Crystal record: In3GaSb2 (P-3m1)

In3GaSb2 was derived from In2Bi (P63/mmc) by replacing Bi by Sb, then replacing 25% of the In by Ga in an ordered pattern.

r2SCAN: meta-GGA DFT (our DFT code), gave the structure
PBEsol: plane-wave DFT (our DFT code), relaxed for itself
SevenNet-l3i5: machine-learned potential, relaxed for itself

Computing times, on virtual CPUs of a shared AMD EPYC server
Method | k-points | One run
r2SCAN (our DFT code) | 8×8×6 | 52 s on 1 CPU
r2SCAN (VASP) | 8×8×6 | not given
PBEsol (our DFT code) | 8×8×6 | 24 s on 1 CPU
rSCAN (VASP) | 8×8×6 | not given
HSE06 (our DFT code) | 7×7×5 | 94 s on 4 CPUs
SevenNet-l3i5 | n/a | under 1 s on 1 CPU
One run is the wall time to compute the 6-atom cell from scratch, at fixed geometry with those k-points, plus any analysis of its bands, orbitals and charges, which differs between methods.

The density of states is a broadened average over interpolated bands, and can be 20% or more from the value at the Fermi level itself.

The crystal is trigonal, P-3m1 (No. 164), with a = 5.309 Å, c = 6.429 Å. Its sites are Ga 1a (0, 0, 0); In 1b (0, 0, 1/2), 2d (1/3, 2/3, 0.231); Sb 2d (2/3, 1/3, 0.254).

Formation energy (eV/atom): r2SCAN gives 0.058, PBEsol gives 0.018, SevenNet-l3i5 gives 0.012
Volume per atom (Å³): r2SCAN gives 26.16, PBEsol gives 25.21, SevenNet-l3i5 gives 26.91
Bulk modulus (GPa): PBEsol gives 50
Density of states within 0.4 eV of E_F (states/eV per atom): r2SCAN gives 0.35, PBEsol gives 0.37

It has no band gap in r2SCAN. It has none in HSE06 either.

At 0 K, r2SCAN finds it unstable, with imaginary vibration at the zone centre (down to 41i cm⁻¹). In r2SCAN it is unstable against its elements.